Zr2Ti5N7 (I4/mmm)

The starting structure is that of TiN (Fm-3m), with 2/7 of the Ti replaced by Zr in one ordered arrangement.

The geometry is from r2SCAN (our DFT code, 500 eV cutoff) under symmetry constraints. Values from PBEsol (our DFT code), the machine-learned potential PET-MAD-S 1.6 and the hybrid HSE06 (our DFT code) follow a separate relaxation.

Computing times, on virtual CPUs of a shared AMD EPYC server
Method | k-points | One run
r2SCAN (our DFT code) | 10×10×10 | 73 s on 2 CPUs
r2SCAN (VASP) | 10×10×10 | not given
PBEsol (our DFT code) | 10×10×10 | 79 s on 1 CPU
MVS (VASP) | 10×10×10 | not given
r2SCAN+SOC (our DFT code) | 10×10×10 | 2.5 min on 6 CPUs
HSE06 (our DFT code) | 10×10×10 | 42 s on 16 CPUs
HSE12 (our DFT code) | 10×10×10 | 43 s on 16 CPUs
PET-MAD-S 1.6 | n/a | under 1 s on 1 CPU
One run is the wall time to compute the 14-atom cell from scratch, at fixed geometry with those k-points, plus any analysis of its bands, orbitals and charges, which differs between methods.

HSE06 tends to make a metal's bands too wide and its moments too large, so a GGA is often nearer to measurement. The density of states is a broadened average over interpolated bands, and can be 20% or more from the value at the Fermi level itself.

Formation energy (eV/atom): r2SCAN gives −1.890, PBEsol gives −1.868, PET-MAD-S 1.6 gives −1.933, HSE06 gives −1.779
Bulk modulus (GPa): PBEsol gives 280, PET-MAD-S 1.6 gives 236
Density of states within 0.4 eV of E_F (states/eV per atom): r2SCAN gives 0.40, PBEsol gives 0.39, HSE06 gives 0.31
Shear modulus (GPa): PBEsol gives 182, PET-MAD-S 1.6 gives 143

At 0 K, PBEsol finds no imaginary vibration at the zone centre.

The crystal is tetragonal (I4/mmm). Its primitive cell in extended XYZ format, in Å:
14
Lattice="0 -3.0859 0 -3.0859 0 0 1.543 -1.543 -15.1922" pbc="T T T"
N 0 -3.086 -11.015
N -1.543 -1.543 -13.105
N -1.543 -1.543 0
N 0 -3.086 -2.087
N -1.543 -1.543 -4.178
N 0 -3.086 -6.423
N -1.543 -1.543 -8.77
Ti -1.543 -1.543 -11.043
Ti 0 -3.086 -13.098
Ti 0 0 0
Ti -1.543 -1.543 -2.094
Ti 0 -3.086 -4.149
Zr 0 -3.086 -8.812
Zr -1.543 -1.543 -6.38